Crystal record: HfSn3Se4S4 (R-3m)

This crystal was modelled from HfSn3S8 (R-3m; itself made from SnS2 by substitution) by making a 2 + 2 superlattice of S and Se (0001) planes ({111} on the underlying cubic axes).

Structure relaxed by r2SCAN in the program VASP. Relaxed separately: PBEsol (VASP) and the machine-learned potential MACE-MPA-0.

Computing times, on virtual CPUs of a shared server
Method | k-points | One run
r2SCAN (VASP) | 4×4×4 | 3.9 min on 12 CPUs
PBEsol (VASP) | 4×4×4 | 3.1 min on 6 CPUs
MACE-MPA-0 | n/a | under 1 s on 1 CPU
One run is the wall time to compute the 24-atom cell from scratch, at fixed geometry with those k-points, plus any analysis of its bands, orbitals and charges, which differs between methods.

The formation energy's elemental references include the S8 molecule.

Property | Method and value
Band gap (eV) | r2SCAN gives 0.41, PBEsol gives 0.00
Formation energy (eV/atom) | r2SCAN gives −0.713, PBEsol gives −0.601, MACE-MPA-0 gives −0.617
Volume per atom (Å³) | r2SCAN gives 25.33, PBEsol gives 24.54, MACE-MPA-0 gives 26.02
Bulk modulus (GPa) | MACE-MPA-0 gives 31
Harmonic-mean electron mass (m_e) | r2SCAN gives 0.392
Harmonic-mean hole mass (m_e) | r2SCAN gives 0.44

In r2SCAN the gap is direct in this ordered cell; the valence edge is mainly Se p; the conduction edge is mainly Sn s and Se p.

At 0 K, MACE-MPA-0 finds no imaginary vibration at the zone centre.

data_HfSn3Se4S4
_symmetry_space_group_name_H-M 'R-3m'
_symmetry_Int_Tables_number 166
_cell_length_a 7.571
_cell_length_b 7.571
_cell_length_c 36.739
_cell_angle_alpha 90
_cell_angle_beta 90
_cell_angle_gamma 120
loop_
_atom_site_label
_atom_site_fract_x
_atom_site_fract_y
_atom_site_fract_z
Se1 0.5013 0.0025 0.1244
S1 0.3173 0.1587 0.0407
S2 0 0 0.3765
Se2 0 0 0.1241
Sn1 0.1663 0.3326 0.0812
Hf1 0 0 0
Hf2 0 0 0.5

Sn has 3 S at 2.60 and 3 Se at 2.69 to 2.71 Å.